Relaxed structures: SnHf2SiO8

In SnHf2SiO8, every Sn atom was replaced by Zr, W or Pb. Each began in the structure of SnHf2SiO8, and the atoms and the lattice relaxed within its symmetry.

SnHf2SiO8 (P2), relaxed in MS2 (VASP):
{"group": "P2", "cell": {"a": 4.685, "b": 5.488, "c": 5.03, "beta": 93.25}, "sites": [["Hf", "1a", 0, 0.1735, 0], ["Hf", "1b", 0, 0.8007, 0.5], ["O", "2e", 0.2165, 0.1005, 0.3454], ["O", "2e", 0.2567, 0.8764, 0.8482], ["O", "2e", 0.2747, 0.4153, 0.8308], ["O", "2e", 0.2887, 0.6184, 0.2845], ["Si", "1c", 0.5, 0.6655, 0], ["Sn", "1d", 0.5, 0.3392, 0.5]]}

SnHf2SiO8 (P2), relaxed in PBEsol (CP2K):
{"group": "P2", "cell": {"a": 4.697, "b": 5.505, "c": 5.052, "beta": 93.11}, "sites": [["Hf", "1a", 0, 0.1721, 0], ["Hf", "1b", 0, 0.7998, 0.5], ["O", "2e", 0.2134, 0.0967, 0.3421], ["O", "2e", 0.2562, 0.8796, 0.8453], ["O", "2e", 0.2714, 0.417, 0.832], ["O", "2e", 0.2863, 0.6196, 0.2833], ["Si", "1c", 0.5, 0.6676, 0], ["Sn", "1d", 0.5, 0.3346, 0.5]]}

ZrHf2SiO8 (P2), relaxed in PBE (VASP):
{"group": "P2", "cell": {"a": 4.778, "b": 5.545, "c": 5.071, "beta": 92.26}, "sites": [["Hf", "1a", 0, 0.174, 0], ["Hf", "1b", 0, 0.796, 0.5], ["O", "2e", 0.207, 0.1007, 0.3437], ["O", "2e", 0.2594, 0.8788, 0.8455], ["O", "2e", 0.2735, 0.4174, 0.8313], ["O", "2e", 0.2925, 0.6204, 0.2858], ["Si", "1c", 0.5, 0.6699, 0], ["Zr", "1d", 0.5, 0.3254, 0.5]]}

ZrHf2SiO8 (P2), relaxed in MS2 (VASP):
{"group": "P2", "cell": {"a": 4.783, "b": 5.42, "c": 4.999, "beta": 92.76}, "sites": [["Hf", "1a", 0, 0.1845, 0], ["Hf", "1b", 0, 0.7843, 0.5], ["O", "2e", 0.2025, 0.094, 0.3414], ["O", "2e", 0.2641, 0.8869, 0.842], ["O", "2e", 0.2697, 0.4248, 0.8215], ["O", "2e", 0.2913, 0.6151, 0.2795], ["Si", "1c", 0.5, 0.676, 0], ["Zr", "1d", 0.5, 0.3135, 0.5]]}

WHf2SiO8 (P2), relaxed in MS2 (VASP):
{"group": "P2", "cell": {"a": 4.58, "b": 5.443, "c": 5.114, "beta": 94.15}, "sites": [["Hf", "1a", 0, 0.1668, 0], ["Hf", "1b", 0, 0.8034, 0.5], ["O", "2e", 0.2249, 0.1106, 0.3564], ["O", "2e", 0.2535, 0.8709, 0.8508], ["O", "2e", 0.2802, 0.4043, 0.8363], ["O", "2e", 0.2958, 0.6213, 0.2858], ["Si", "1c", 0.5, 0.6585, 0], ["W", "1d", 0.5, 0.357, 0.5]]}

WHf2SiO8 (P2), relaxed in PBEsol (CP2K):
{"group": "P2", "cell": {"a": 4.573, "b": 5.438, "c": 5.117, "beta": 94.17}, "sites": [["Hf", "1a", 0, 0.1673, 0], ["Hf", "1b", 0, 0.8054, 0.5], ["O", "2e", 0.2267, 0.111, 0.3554], ["O", "2e", 0.2519, 0.8728, 0.8496], ["O", "2e", 0.2801, 0.4025, 0.8331], ["O", "2e", 0.2942, 0.6195, 0.2879], ["Si", "1c", 0.5, 0.6588, 0], ["W", "1d", 0.5, 0.3568, 0.5]]}

PbHf2SiO8 (P2), relaxed in MS2 (VASP):
{"group": "P2", "cell": {"a": 4.711, "b": 5.607, "c": 5.105, "beta": 92.16}, "sites": [["Hf", "1a", 0, 0.1655, 0], ["Hf", "1b", 0, 0.8027, 0.5], ["O", "2e", 0.2051, 0.093, 0.3384], ["O", "2e", 0.2584, 0.8739, 0.8447], ["O", "2e", 0.27, 0.4172, 0.8478], ["O", "2e", 0.2882, 0.6289, 0.2813], ["Pb", "1d", 0.5, 0.3368, 0.5], ["Si", "1c", 0.5, 0.6691, 0]]}

PbHf2SiO8 (P2), relaxed in PBEsol (CP2K):
{"group": "P2", "cell": {"a": 4.723, "b": 5.622, "c": 5.123, "beta": 91.94}, "sites": [["Hf", "1a", 0, 0.1645, 0], ["Hf", "1b", 0, 0.8031, 0.5], ["O", "2e", 0.2028, 0.0907, 0.3352], ["O", "2e", 0.2576, 0.8768, 0.8425], ["O", "2e", 0.2676, 0.4176, 0.8487], ["O", "2e", 0.2862, 0.6297, 0.2813], ["Pb", "1d", 0.5, 0.3319, 0.5], ["Si", "1c", 0.5, 0.6707, 0]]}

PbHf2SiO8 (P2), held on the lattice of SnHf2SiO8, relaxed in PBE (VASP):
{"group": "P2", "cell": {"a": 4.714, "b": 5.577, "c": 5.09, "beta": 92.82}, "sites": [["Hf", "1a", 0, 0.1686, 0], ["Hf", "1b", 0, 0.7972, 0.5], ["O", "2e", 0.2069, 0.0897, 0.3397], ["O", "2e", 0.2599, 0.8786, 0.8445], ["O", "2e", 0.2667, 0.4206, 0.8418], ["O", "2e", 0.2874, 0.6263, 0.2789], ["Pb", "1d", 0.5, 0.3326, 0.5], ["Si", "1c", 0.5, 0.6712, 0]]}

PbHf2SiO8 (P2), held on the lattice of SnHf2SiO8, relaxed in MS2 (VASP):
{"group": "P2", "cell": {"a": 4.685, "b": 5.488, "c": 5.03, "beta": 93.26}, "sites": [["Hf", "1a", 0, 0.1731, 0], ["Hf", "1b", 0, 0.7886, 0.5], ["O", "2e", 0.2043, 0.0843, 0.3388], ["O", "2e", 0.2624, 0.8835, 0.8431], ["O", "2e", 0.2638, 0.4264, 0.8369], ["O", "2e", 0.2874, 0.6237, 0.2759], ["Pb", "1d", 0.5, 0.3282, 0.5], ["Si", "1c", 0.5, 0.6742, 0]]}

PbHf2SiO8 (P2), held on the lattice of SnHf2SiO8, relaxed in PBEsol (CP2K):
{"group": "P2", "cell": {"a": 4.697, "b": 5.505, "c": 5.052, "beta": 93.11}, "sites": [["Hf", "1a", 0, 0.1726, 0], ["Hf", "1b", 0, 0.7895, 0.5], ["O", "2e", 0.2026, 0.0819, 0.3353], ["O", "2e", 0.2618, 0.4271, 0.8368], ["O", "2e", 0.2623, 0.8865, 0.8407], ["O", "2e", 0.2847, 0.6239, 0.2757], ["Pb", "1d", 0.5, 0.3235, 0.5], ["Si", "1c", 0.5, 0.6758, 0]]}
